Relaxed structures: GaAlAsSb

In GaAlAsSb, every As atom was replaced by N or P. Each began in the structure of GaAlAsSb, and the atoms and the lattice relaxed within its symmetry.

GaAlNSb (R3m), unstable to distortion according to a learned potential, relaxed in PBE (VASP):
{"group": "R3m", "cell": {"a": 3.708, "c": 19.78}, "sites": [["Al", "3a", 0, 0, 0.9716], ["Ga", "3a", 0, 0, 0.5204], ["N", "3a", 0, 0, 0.8771], ["Sb", "3a", 0, 0, 0.381]]}

GaAlPSb (R3m), relaxed in PBE (VASP):
{"group": "R3m", "cell": {"a": 4.158, "c": 20.42}, "sites": [["Al", "3a", 0, 0, 0.0082], ["Ga", "3a", 0, 0, 0.493], ["P", "3a", 0, 0, 0.1247], ["Sb", "3a", 0, 0, 0.6242]]}

GaAlPSb (R3m), held on the lattice of GaAlAsSb, relaxed in PBE (VASP):
{"group": "R3m", "cell": {"a": 4.247, "c": 20.774}, "sites": [["Al", "3a", 0, 0, 0.9921], ["Ga", "3a", 0, 0, 0.5068], ["P", "3a", 0, 0, 0.876], ["Sb", "3a", 0, 0, 0.3751]]}
